Relaxed structures: CdGa2S4

In CdGa2S4, a fraction x of the Ga atoms was replaced by Al. Every composition used one cell of 14 atoms with 4 of these sites, and the atoms and the lattice relaxed.

CdGa2S4 (C2), relaxed in r2SCAN (VASP):
{"group": "C2", "cell": {"a": 7.913, "b": 10.202, "c": 5.595, "beta": 135.0}, "sites": [["Cd", "2a", 0, 0.9999, 0], ["Ga", "2a", 0, 0.5001, 0], ["Ga", "2b", 0, 0.25, 0.5], ["S", "4c", 0.2274, 0.3643, 0.4598], ["S", "4c", 0.2325, 0.6358, 0.0051]]}

CdGa2S4 (C2), relaxed in PBEsol (VASP):
{"group": "C2", "cell": {"a": 7.802, "b": 10.18, "c": 5.518, "beta": 134.99}, "sites": [["Cd", "2a", 0, 0, 0], ["Ga", "2a", 0, 0.5, 0], ["Ga", "2b", 0, 0.25, 0.5], ["S", "4c", 0.2284, 0.6377, 0.4624], ["S", "4c", 0.2339, 0.3623, 0.0055]]}

Cd2AlGa3S8 (C2), relaxed in PBEsol (VASP):
{"group": "C2", "cell": {"a": 7.81, "b": 10.147, "c": 7.81, "beta": 90.0}, "sites": [["Al", "2a", 0, 0.0003, 0], ["Cd", "4c", 0.2498, 0.25, 0.2491], ["Ga", "2b", 0, 0.4997, 0.5], ["Ga", "4c", 0.2496, 0.75, 0.2504], ["S", "4c", 0.0187, 0.6119, 0.2473], ["S", "4c", 0.0192, 0.1121, 0.7499], ["S", "4c", 0.2472, 0.8875, 0.4818], ["S", "4c", 0.25, 0.3885, 0.9804]]}

CdAlGaS4 (C2), relaxed in r2SCAN (VASP):
{"group": "C2", "cell": {"a": 7.92, "b": 10.142, "c": 5.6, "beta": 134.99}, "sites": [["Al", "2b", 0, 0.75, 0.5], ["Cd", "2a", 0, 0.0001, 0], ["Ga", "2a", 0, 0.4999, 0], ["S", "4c", 0.2237, 0.6364, 0.988], ["S", "4c", 0.2358, 0.3636, 0.4596]]}

CdAlGaS4 (started in C2), relaxed in PBEsol (VASP):
{"group": "I-4", "cell": {"a": 5.528, "c": 10.115}, "sites": [["Al", "2c", 0, 0.5, 0.25], ["Cd", "2a", 0, 0, 0], ["Ga", "2b", 0, 0, 0.5], ["S", "8g", 0.231, 0.769, 0.6383]]}

Cd2Al3GaS8 (C2), relaxed in PBEsol (VASP):
{"group": "C2", "cell": {"a": 7.815, "b": 10.129, "c": 7.814, "beta": 90.0}, "sites": [["Al", "2b", 0, 0.9997, 0.5], ["Al", "4c", 0.2496, 0.25, 0.7506], ["Cd", "2a", 0, 0.0007, 0], ["Cd", "2b", 0, 0.4993, 0.5], ["Ga", "2a", 0, 0.5003, 0], ["S", "4c", 0.0005, 0.3616, 0.2306], ["S", "4c", 0.0023, 0.8637, 0.2702], ["S", "4c", 0.2296, 0.1362, 0.5025], ["S", "4c", 0.2309, 0.6385, 0.9993]]}

CdAl2S4 (C2), relaxed in r2SCAN (VASP):
{"group": "C2", "cell": {"a": 7.912, "b": 10.15, "c": 5.594, "beta": 135.0}, "sites": [["Al", "2a", 0, 0.5, 0], ["Al", "2b", 0, 0.75, 0.5], ["Cd", "2a", 0, 0, 0], ["S", "4c", 0.2198, 0.6342, 0.9843], ["S", "4c", 0.2356, 0.3658, 0.4554]]}

CdAl2S4 (started in C2), relaxed in PBEsol (VASP):
{"group": "I-4", "cell": {"a": 5.523, "c": 10.145}, "sites": [["Al", "2a", 0, 0, 0], ["Al", "2d", 0, 0.5, 0.75], ["Cd", "2b", 0, 0, 0.5], ["S", "8g", 0.2277, 0.2313, 0.8636]]}
